Li4Sr3PbN4 (I-42m)

Li4Sr3PbN4 was built from LiSrN (P42/mmc) by replacing 25% of the Sr by Pb in an ordered pattern.

We optimised the atoms and lattice with plane-wave PBE in our DFT code, keeping the symmetry. We then ran revTPSS (VASP) on the result. For comparison we relaxed it with the machine-learned potential PET-OMat-S.

Computing times, on virtual CPUs of a shared Intel Xeon (Granite Rapids) server
Method | k-points | One run
PBE (our DFT code) | 6×6×6 | 29 s on 1 CPU
revTPSS (VASP) | 6×6×6 | not given
PET-OMat-S | n/a | under 1 s on 1 CPU
One run is the wall time to compute the 12-atom cell from scratch, at fixed geometry with those k-points, plus any analysis of its bands, orbitals and charges, which differs between methods.

A machine-learned potential finds that this structure, once disturbed, distorts and gains at least 6 meV per atom. Spin-orbit coupling is left out of the properties listed below, though the crystal holds Pb.

The crystal is tetragonal (I-42m). Its primitive cell in POSCAR format:
Li4Sr3PbN4
1.0
-3.9067 3.9067 0
-3.9067 -3.9067 0
0 -3.9067 7.088
Li N Pb Sr
4 4 1 3
Direct
0.2542 0.2458 0.5084
0.7542 0.7458 0.5084
0.9958 0.5042 0.9916
0.4958 0.0042 0.9916
0.2484 0.7516 0.0058
0.7575 0.2425 0.0058
0.9925 0.4984 0.4942
0.5016 0.0075 0.4942
0.375 0.625 0.75
0.875 0.125 0.75
0.1284 0.8716 0.2569
0.6216 0.3784 0.2431

Band gap (eV): PBE gives 0.73, revTPSS gives 0.64
Formation energy (eV/atom): PBE gives −0.336, PET-OMat-S gives −0.390
Volume per atom (Å³): PBE gives 18.03, PET-OMat-S gives 17.95
Harmonic-mean electron mass (m_e): PBE gives 1.143
Harmonic-mean hole mass (m_e): PBE gives 2.30

In PBE the gap is indirect; the valence edge is mainly N p; the conduction edge is mainly N p, Sr d and Pb p. Local-orbital vdW-DF-C09 in the program SIESTA disagrees on the formation energy, giving −0.652 eV/atom.

At 0 K, PBE finds it unstable against strain.